Crystal record: AuSbS2 (C2/c)

This crystal was built from AgSbS2 (Cc) by replacing Ag by Au.

Method
PBE: plane-wave DFT (VASP), gave the structure
HSE06: hybrid DFT (VASP), at the PBE geometry
r2SCAN: meta-GGA DFT (VASP), at the PBE geometry

Computing times, on virtual CPUs of a shared server
Method | k-points | Work | Runs | Total CPU time
PBE (VASP) | 6×6×2 | 4 cells of 16 atoms, relaxed | 48 | 11 h
r2SCAN (VASP) | 6×6×2 | 4 cells of 16 atoms, fixed geometry | 19 | 9.9 h
HSE06 (VASP) | 3×3×1 | 4 cells of 16 atoms, fixed geometry | 4 | 1.9 h
This crystal was computed as one of a series. A total includes any relaxation, mostly from another method's geometry, and further runs for band edges, spin states, other properties or references, whose cells and meshes can differ.

An atom moved by 1.1 Å as the cell relaxed, so its bonds may not be those that it was built with. The cell's proportions changed by 49% as it relaxed. The HSE06 k-mesh misses a band edge, which was reached by a step of 0.20 eV along the PBE bands. The formation energy's elemental references include the S8 molecule.

Properties
Band gap (eV): PBE gives 1.36, HSE06 gives 2.19, r2SCAN gives 1.57
Formation energy (eV/atom): PBE gives −0.174
Volume per atom (Å³): PBE gives 30.25
Harmonic-mean electron mass (m_e): PBE gives 0.554, r2SCAN gives 0.537
Harmonic-mean hole mass (m_e): PBE gives 1.31, r2SCAN gives 1.31

In PBE the gap is indirect; the valence edge is mainly Au d and S p; the conduction edge is mainly Sb p and S p. The machine-learned potential PET-OMAD-S has no result, as it relaxes the crystal to another structure.

Structure
{"space_group": "C2/c (No. 15)", "abc_angstrom": [16.497, 4.674, 12.644], "angles": [90, 96.81, 90], "sites": [["S", "8f", 0.3113, 0.3161, 0.1746], ["S", "8f", 0.0823, 0.2892, 0.1156], ["Au", "4e", 0, 0.2579, 0.25], ["Au", "4a", 0, 0, 0], ["Sb", "8f", 0.2017, 0.0592, 0.6391]]}

Sb has 3 S at 2.46 to 2.55 Å.